SrMnRhP2 (I-4m2)

SrMnRhP2 was modelled from SrMnIrP2 (I-4m2) by replacing Ir by Rh.

Method
Structure relaxed by PBEsol in our DFT code. Relaxed separately: the hybrid HSE06 (our DFT code), the machine-learned potential PET-OMat-S and r2SCAN (our DFT code).

Computing times, on virtual CPUs of a shared Intel Xeon server
Method | k-points | One run
PBEsol (our DFT code) | 9×9×9 | 1.8 min on 1 CPU
r2SCAN (our DFT code) | 9×9×9 | 2.1 min on 1 CPU
HSE06 (our DFT code) | 7×7×7 | 2.8 min on 4 CPUs
PET-OMat-S | n/a | under 1 s on 1 CPU
PBEsol+DMFT (w2dynamics) | 12×12×12 | not given
One run is the wall time to compute the 5-atom cell from scratch, at fixed geometry with those k-points, plus any analysis of its bands, orbitals and charges, which differs between methods. DMFT's k-points and times are for primitive cells, which can have fewer atoms, and one run covers its bands and all the iterations of its loop.

The properties listed below are for a state with no moment on Mn. The formation energy's elemental references include antiferromagnetic fcc Mn and orthorhombic P. HSE06 tends to make a metal's bands too wide and its moments too large, so a GGA is often nearer to measurement. The density of states is a broadened average over interpolated bands, and can be 20% or more from the value at the Fermi level itself.

Structure
The crystal is tetragonal (I-4m2). Its primitive cell in extended XYZ format, in Å:
5
Lattice="-3.9198 0 0 0 3.9198 0 1.9599 -1.9599 -5.5485" pbc="T T T"
P -1.96 1.96 -1.634
P 0 0 -3.914
Mn 0 1.96 -2.774
Sr 0 0 0
Rh -1.96 0 -2.774

Stability
At 0 K, PBEsol finds no imaginary vibration at the zone centre.

Properties
Property | Method and value
Formation energy (eV/atom) | PBEsol gives −0.946, HSE06 gives −0.622, PET-OMat-S gives −0.907, r2SCAN gives −0.908
Volume per atom (Å³) | PBEsol gives 17.05, HSE06 gives 17.41, PET-OMat-S gives 17.91, r2SCAN gives 17.69
Bulk modulus (GPa) | PBEsol gives 91, PET-OMat-S gives 75, r2SCAN gives 92
Density of states at E_F (states/eV per atom) | PBEsol gives 0.47, HSE06 gives 0.33, r2SCAN gives 0.47
Shear modulus (GPa) | PBEsol gives 57, PET-OMat-S gives 40, r2SCAN gives 53
Debye temperature from elasticity (K) | PBEsol gives 395, PET-OMat-S gives 337, r2SCAN gives 384
Highest phonon at Γ (cm⁻¹) | PBEsol gives 400, HSE06 gives 410, PET-OMat-S gives 376, r2SCAN gives 397

It has no band gap in PBEsol. It has none in HSE06 either. The hybrid HSE06 in the program VASP has no result, as it failed a test of convergence. Dynamical mean-field theory (PBEsol+DMFT in w2dynamics; U = 6 eV and J = 0.76 eV on Mn d; U = 4.5 eV and J = 0.67 eV on Rh d; a static U of 2 eV on P p) describes the paramagnet at 600 K. Such results depend on U and J, and some true Mott insulators stay metals. The paramagnet is a Fermi liquid. It has a mass enhancement of 1.4 and no large unscreened d moment.